Crystal record: Ti6RuAlC4 (P-6m2)

The starting structure is that of Ti3AlC2 (P6_3/mmc), with 1/2 of the Al replaced by Ru in one ordered arrangement.

How was it computed?
We optimised the atoms and lattice with plane-wave r2SCAN in our DFT code, keeping the symmetry. For comparison we relaxed it with PBEsol (our DFT code).

Computing times, on virtual CPUs of a shared AMD EPYC server
Method | k-points | One run
r2SCAN (our DFT code) | 13×13×2 | 68 s on 1 CPU
PBEsol (our DFT code) | 13×13×2 | 52 s on 1 CPU
SCAN+rVV10 (VASP) | 13×13×2 | not given
LAK (VASP) | 13×13×2 | not given
HSE06 (our DFT code) | 12×12×2 | 75 s on 6 CPUs
One run is the wall time to compute the 12-atom cell from scratch, at fixed geometry with those k-points, plus any analysis of its bands, orbitals and charges, which differs between methods.

The formation energy's elemental references include diamond-cubic C. The resistivity is only the part that phonons cause in a perfect, ordered crystal, by the Boltzmann equation with harmonic phonons and no thermal expansion. In tests, half of 74 compounds measured 1.1 to 2 times r2SCAN's value, or 1.2 to 2.1 times PBEsol's, in part from their defects. A quarter measured more, carbides often several times as much, and a few about a third less than was computed. The mean over directions is the inverse of the mean conductivity, and is near a polycrystal's value.

What does the calculation predict?
Formation energy (eV/atom): r2SCAN gives −0.878, PBEsol gives −0.790
Volume per atom (Å³): r2SCAN gives 12.22, PBEsol gives 11.97
Resistivity from phonons at 300 K (mean over directions), in μΩ cm: PBEsol gives 31.9
Bulk modulus (GPa): PBEsol gives 195

It has no band gap in r2SCAN, and the states at the Fermi level are mainly Ti d. It has none in HSE06 either.

What is known of its stability?
At 0 K, r2SCAN finds an imaginary vibration in a supercell of 864 atoms, which may only come from too few k-points, though PBEsol finds no imaginary vibration in a supercell of 600 atoms.

Where are the atoms?
data_Ti6RuAlC4
_symmetry_space_group_name_H-M 'P-6m2'
_symmetry_Int_Tables_number 187
_cell_length_a 3.048
_cell_length_b 3.048
_cell_length_c 18.222
_cell_angle_alpha 90
_cell_angle_beta 90
_cell_angle_gamma 120
loop_
_atom_site_label
_atom_site_fract_x
_atom_site_fract_y
_atom_site_fract_z
C1 0.3333 0.6667 0.1853
C2 0.6667 0.3333 0.3271
Al1 0 0 0
Ti1 0.6667 0.3333 0.1258
Ti2 0.3333 0.6667 0.3894
Ti3 0 0 0.2567
Ru1 0 0 0.5